Crystal record: IrNi3Ge2 (P3m1)

IrNi3Ge2 was modelled from PtNi3Ge2 (P3m1; itself made from Ni2Ge by substitution) by replacing Pt by Ir.

How was it computed?
We optimised the atoms and lattice with plane-wave PBEsol in GPAW, keeping the symmetry. For comparison we relaxed it with the machine-learned potential PET-OMat-S.

Computing times, on virtual CPUs of a shared Intel Xeon server
Method | k-points | One run
PBEsol (GPAW) | 9×9×3 | 3.4 min on 8 CPUs
r2SCAN (VASP) | 9×9×3 | not given
PET-OMat-S | n/a | under 1 s on 1 CPU
One run is the wall time to compute the 12-atom cell from scratch, at fixed geometry with those k-points, plus any analysis of its bands, orbitals and charges, which differs between methods.

A machine-learned potential finds that this structure, once disturbed, distorts and gains at least 40 meV per atom. The properties listed below are for a state with no moment on Ni. The density of states is a broadened average over interpolated bands, and can be 20% or more from the value at the Fermi level itself.

What does the calculation predict?
Formation energy (eV/atom): PBEsol gives −0.246, PET-OMat-S gives −0.198
Volume per atom (Å³): PBEsol gives 12.33, PET-OMat-S gives 12.80
Bulk modulus (GPa): PET-OMat-S gives 173
Density of states within 0.4 eV of E_F (states/eV per atom): PBEsol gives 0.61

It has no band gap in PBEsol, and the states at the Fermi level are mainly Ni d.

What is known of its stability?
At 0 K, PET-OMat-S finds it unstable, with imaginary vibration in a supercell of 48 atoms (down to 51i cm⁻¹).

Where are the atoms?
data_IrNi3Ge2
_symmetry_space_group_name_H-M 'P3m1'
_symmetry_Int_Tables_number 156
_cell_length_a 4.038
_cell_length_b 4.038
_cell_length_c 10.475
_cell_angle_alpha 90
_cell_angle_beta 90
_cell_angle_gamma 120
loop_
_atom_site_label
_atom_site_fract_x
_atom_site_fract_y
_atom_site_fract_z
Ni1 0 0 0.1237
Ni2 0.6667 0.3333 0.3567
Ni3 0.3333 0.6667 0.0057
Ni4 0.3333 0.6667 0.2396
Ni5 0.6667 0.3333 0.8892
Ni6 0.3333 0.6667 0.7728
Ge1 0 0 0.366
Ge2 0.6667 0.3333 0.1221
Ge3 0 0 0.8821
Ge4 0.6667 0.3333 0.6088
Ir1 0 0 0.6453
Ir2 0.3333 0.6667 0.488